Relaxed structures: Y5NiAu4

Films of Y5NiAu4 with (101) faces were cut to different thicknesses. Each has the bulk's composition, and bare surfaces. Indices refer to the conventional cell of the ordered crystal (P4/mmm). On the cubic axes of the simpler crystal in which Ni and Au aren't told apart, (101) is of the type {510}. The in-plane lattice was held at the bulk's, and all atoms relaxed.

Y5NiAu4 (P4/mmm), relaxed in r2SCAN+rVV10:
{"group": "P4/mmm", "cell": {"a": 3.543, "c": 17.536}, "sites": [["Au", "2h", 0.5, 0.5, 0.1013], ["Au", "2h", 0.5, 0.5, 0.3067], ["Ni", "1d", 0.5, 0.5, 0.5], ["Y", "1a", 0, 0, 0], ["Y", "2g", 0, 0, 0.2038], ["Y", "2g", 0, 0, 0.4077]]}

The (101) surface of Y5NiAu4 (P4/mmm), 3.4 Å film, relaxed in r2SCAN:
10
Lattice="17.9797 0 0 0 3.5588 0 0 0 15.8147" pbc="T T F"
Y 9.517 0 6.564
Au 1.343 1.779 6.975
Y 3.587 0 7.229
Au 5.848 1.779 7.244
Y 17.283 0 7.907
Ni 8.293 1.779 7.907
Y 12.999 0 8.586
Au 10.738 1.779 8.571
Au 15.243 1.779 8.84
Y 7.069 0 9.251

The (101) surface of Y5NiAu4 (P4/mmm), 3.4 Å film, relaxed in PBEsol:
10
Lattice="17.863 0 0 0 3.5166 0 0 0 15.8147" pbc="T T F"
Y 9.513 0 6.613
Au 1.352 1.758 7.029
Y 3.581 0 7.193
Au 5.832 1.758 7.166
Y 17.171 0 7.907
Ni 8.239 1.758 7.907
Y 12.897 0 8.621
Au 10.646 1.758 8.649
Au 15.127 1.758 8.786
Y 6.966 0 9.201

The (101) surface of Y5NiAu4 (P4/mmm), 3.4 Å film, relaxed in r2SCAN+rVV10:
10
Lattice="17.8896 0 0 0 3.5431 0 0 0 15.8147" pbc="T T F"
Y 9.462 0 6.548
Au 1.321 1.772 6.925
Y 3.554 0 7.27
Au 5.812 1.772 7.263
Y 17.196 0 7.907
Ni 8.251 1.772 7.907
Y 12.949 0 8.545
Au 10.691 1.772 8.552
Au 15.182 1.772 8.89
Y 7.041 0 9.267

The (101) surface of Y5NiAu4 (P4/mmm), 6.9 Å film, relaxed in r2SCAN:
20
Lattice="17.9797 0 0 0 3.5588 0 0 0 19.2625" pbc="T T F"
Au 1.468 1.779 6.635
Au 4.574 1.779 6.899
Y 9.848 0 7.109
Y 13.6 0 7.468
Y 17.393 0 7.904
Y 2.887 0 8.48
Y 6.416 0 8.607
Ni 8.648 1.779 8.64
Au 11.546 1.779 8.691
Au 15.355 1.779 9.016
Au 0.535 1.779 10.247
Au 4.343 1.779 10.572
Ni 7.241 1.779 10.623
Y 9.473 0 10.655
Y 13.003 0 10.782
Y 16.476 0 11.358
Y 2.289 0 11.795
Y 6.042 0 12.154
Au 11.315 1.779 12.364
Au 14.421 1.779 12.628

The (101) surface of Y5NiAu4 (P4/mmm), 6.9 Å film, relaxed in PBEsol:
20
Lattice="17.863 0 0 0 3.5166 0 0 0 19.2625" pbc="T T F"
Au 1.476 1.758 6.677
Au 4.522 1.758 6.944
Y 9.774 0 7.114
Y 13.509 0 7.478
Y 17.278 0 7.911
Y 2.858 0 8.511
Y 6.365 0 8.621
Ni 8.602 1.758 8.649
Au 11.454 1.758 8.702
Au 15.249 1.758 9.043
Au 0.538 1.758 10.22
Y 9.422 0 10.642
Au 4.332 1.758 10.561
Ni 7.184 1.758 10.614
Y 12.928 0 10.751
Y 16.371 0 11.352
Y 2.278 0 11.784
Y 6.012 0 12.149
Au 11.264 1.758 12.318
Au 14.311 1.758 12.585

The (101) surface of Y5NiAu4 (P4/mmm), 6.9 Å film, relaxed in r2SCAN+rVV10:
20
Lattice="17.8896 0 0 0 3.5431 0 0 0 19.2625" pbc="T T F"
Au 1.475 1.772 6.653
Au 4.532 1.772 6.915
Y 9.787 0 7.094
Y 13.531 0 7.445
Y 17.301 0 7.903
Y 2.862 0 8.512
Y 6.374 0 8.614
Ni 8.604 1.772 8.639
Au 11.481 1.772 8.683
Au 15.265 1.772 9.028
Au 0.545 1.772 10.235
Y 9.436 0 10.649
Au 4.328 1.772 10.579
Ni 7.205 1.772 10.624
Y 12.948 0 10.751
Y 16.399 0 11.36
Y 2.279 0 11.817
Y 6.022 0 12.168
Au 11.277 1.772 12.347
Au 14.335 1.772 12.61

The (101) surface of Y5NiAu4 (P4/mmm), 10.3 Å film, relaxed in r2SCAN:
30
Lattice="17.9797 0 0 0 3.5588 0 0 0 22.7102" pbc="T T F"
Au 1.182 1.779 6.434
Au 4.715 1.779 6.973
Y 9.672 0 7.133
Y 13.424 0 7.48
Y 17.174 0 7.788
Y 2.713 0 8.235
Ni 8.459 1.779 8.722
Y 6.355 0 8.814
Au 11.441 1.779 8.78
Au 15.195 1.779 9.076
Au 0.646 1.779 9.852
Au 4.015 1.779 10.281
Y 9.498 0 10.552
Y 13.082 0 10.871
Y 16.586 0 11.355
Ni 7.596 1.779 11.355
Y 2.11 0 11.839
Y 5.695 0 12.159
Au 11.178 1.779 12.429
Au 14.546 1.779 12.859
Au 17.977 1.779 13.634
Y 8.837 0 13.897
Au 3.752 1.779 13.93
Ni 6.733 1.779 13.988
Y 12.48 0 14.475
Y 15.998 0 14.922
Y 1.769 0 15.23
Y 5.52 0 15.577
Au 10.477 1.779 15.737
Au 14.01 1.779 16.277

The (101) surface of Y5NiAu4 (P4/mmm), 10.3 Å film, relaxed in PBEsol:
30
Lattice="17.863 0 0 0 3.5166 0 0 0 22.7102" pbc="T T F"
Au 1.156 1.758 6.493
Au 4.728 1.758 7.051
Y 9.599 0 7.164
Y 13.333 0 7.527
Y 17.052 0 7.821
Y 2.702 0 8.24
Ni 8.422 1.758 8.757
Au 11.358 1.758 8.81
Y 6.322 0 8.866
Au 15.087 1.758 9.136
Au 0.646 1.758 9.85
Au 3.991 1.758 10.28
Y 9.451 0 10.562
Y 12.992 0 10.885
Y 16.478 0 11.355
Ni 7.547 1.758 11.355
Y 2.102 0 11.825
Y 5.643 0 12.148
Au 11.103 1.758 12.43
Au 14.447 1.758 12.861
Au 0.007 1.758 13.574
Y 8.772 0 13.844
Au 3.735 1.758 13.9
Ni 6.672 1.758 13.953
Y 12.392 0 14.47
Y 15.905 0 14.889
Y 1.761 0 15.184
Y 5.495 0 15.546
Au 10.366 1.758 15.659
Au 13.938 1.758 16.217

The (101) surface of Y5NiAu4 (P4/mmm), 10.3 Å film, relaxed in r2SCAN+rVV10:
30
Lattice="17.8896 0 0 0 3.5431 0 0 0 22.7102" pbc="T T F"
Au 1.202 1.772 6.454
Au 4.677 1.772 6.994
Y 9.616 0 7.13
Y 13.362 0 7.48
Y 17.09 0 7.786
Y 2.695 0 8.268
Ni 8.414 1.772 8.728
Y 6.313 0 8.829
Au 11.379 1.772 8.786
Au 15.125 1.772 9.1
Au 0.639 1.772 9.861
Au 3.994 1.772 10.302
Y 9.452 0 10.547
Y 13.022 0 10.855
Y 16.503 0 11.355
Ni 7.558 1.772 11.355
Y 2.094 0 11.856
Y 5.664 0 12.163
Au 11.122 1.772 12.408
Au 14.477 1.772 12.849
Au 17.881 1.772 13.61
Y 8.803 0 13.881
Au 3.738 1.772 13.924
Ni 6.702 1.772 13.982
Y 12.421 0 14.442
Y 15.916 0 14.924
Y 1.754 0 15.23
Y 5.5 0 15.581
Au 10.439 1.772 15.716
Au 13.914 1.772 16.256

The (101) surface of Y5NiAu4 (P4/mmm), 13.8 Å film, relaxed in r2SCAN:
40
Lattice="17.9797 0 0 0 3.5588 0 0 0 26.1579" pbc="T T F"
Au 1.229 1.779 6.449
Au 4.45 1.779 6.842
Y 9.642 0 7.002
Y 13.354 0 7.521
Y 17.151 0 7.73
Y 2.653 0 8.32
Ni 8.43 1.779 8.509
Y 6.232 0 8.614
Au 11.312 1.779 8.76
Au 15.164 1.779 8.981
Au 0.412 1.779 9.885
Au 4.228 1.779 10.329
Y 9.303 0 10.477
Ni 7.111 1.779 10.66
Y 12.896 0 10.88
Y 16.386 0 11.296
Y 2.078 0 11.716
Y 5.725 0 12.235
Au 10.981 1.779 12.479
Au 14.391 1.779 12.959
Au 0.105 1.779 13.199
Au 3.515 1.779 13.679
Y 8.771 0 13.923
Y 12.417 0 14.442
Y 16.089 0 14.862
Y 1.6 0 15.278
Ni 7.385 1.779 15.497
Y 5.192 0 15.681
Au 10.268 1.779 15.829
Au 14.084 1.779 16.272
Au 17.312 1.779 17.177
Au 3.183 1.779 17.398
Y 8.264 0 17.544
Ni 6.066 1.779 17.649
Y 11.843 0 17.838
Y 15.324 0 18.428
Y 1.142 0 18.637
Y 4.854 0 19.156
Au 10.045 1.779 19.316
Au 13.267 1.779 19.709

The (101) surface of Y5NiAu4 (P4/mmm), 13.8 Å film, relaxed in PBEsol:
40
Lattice="17.863 0 0 0 3.5166 0 0 0 26.1579" pbc="T T F"
Au 1.25 1.758 6.541
Au 4.403 1.758 6.924
Y 9.583 0 7.062
Y 13.266 0 7.594
Y 17.042 0 7.765
Y 2.637 0 8.392
Ni 8.384 1.758 8.563
Y 6.189 0 8.657
Au 11.227 1.758 8.825
Au 15.076 1.758 9.05
Au 0.388 1.758 9.91
Au 4.217 1.758 10.366
Y 9.236 0 10.516
Ni 7.058 1.758 10.692
Y 12.812 0 10.902
Y 16.272 0 11.321
Y 2.072 0 11.725
Y 5.695 0 12.263
Au 10.917 1.758 12.481
Au 14.284 1.758 12.969
Au 0.118 1.758 13.189
Au 3.485 1.758 13.677
Y 8.707 0 13.895
Y 12.329 0 14.433
Y 15.992 0 14.837
Y 1.589 0 15.256
Ni 7.344 1.758 15.466
Y 5.165 0 15.642
Au 10.184 1.758 15.792
Au 14.013 1.758 16.248
Au 17.188 1.758 17.108
Au 3.175 1.758 17.333
Y 8.212 0 17.501
Ni 6.018 1.758 17.595
Y 11.765 0 17.766
Y 15.223 0 18.393
Y 1.135 0 18.564
Y 4.819 0 19.096
Au 9.999 1.758 19.234
Au 13.152 1.758 19.617

The (101) surface of Y5NiAu4 (P4/mmm), 13.8 Å film, relaxed in r2SCAN+rVV10:
40
Lattice="17.8896 0 0 0 3.5431 0 0 0 26.1579" pbc="T T F"
Au 1.242 1.772 6.482
Au 4.414 1.772 6.876
Y 9.58 0 7.011
Y 13.284 0 7.527
Y 17.061 0 7.739
Y 2.634 0 8.362
Ni 8.379 1.772 8.529
Y 6.19 0 8.643
Au 11.248 1.772 8.775
Au 15.081 1.772 9.011
Au 0.401 1.772 9.897
Au 4.211 1.772 10.36
Y 9.263 0 10.486
Ni 7.082 1.772 10.694
Y 12.838 0 10.875
Y 16.3 0 11.304
Y 2.065 0 11.728
Y 5.698 0 12.263
Au 10.933 1.772 12.473
Au 14.318 1.772 12.958
Au 0.105 1.772 13.2
Au 3.49 1.772 13.685
Y 8.725 0 13.895
Y 12.358 0 14.43
Y 16.012 0 14.854
Y 1.585 0 15.283
Ni 7.341 1.772 15.464
Y 5.16 0 15.672
Au 10.212 1.772 15.798
Au 14.022 1.772 16.26
Au 17.232 1.772 17.147
Au 3.175 1.772 17.383
Y 8.233 0 17.515
Ni 6.044 1.772 17.629
Y 11.789 0 17.796
Y 15.252 0 18.419
Y 1.139 0 18.631
Y 4.843 0 19.147
Au 10.009 1.772 19.281
Au 13.181 1.772 19.676
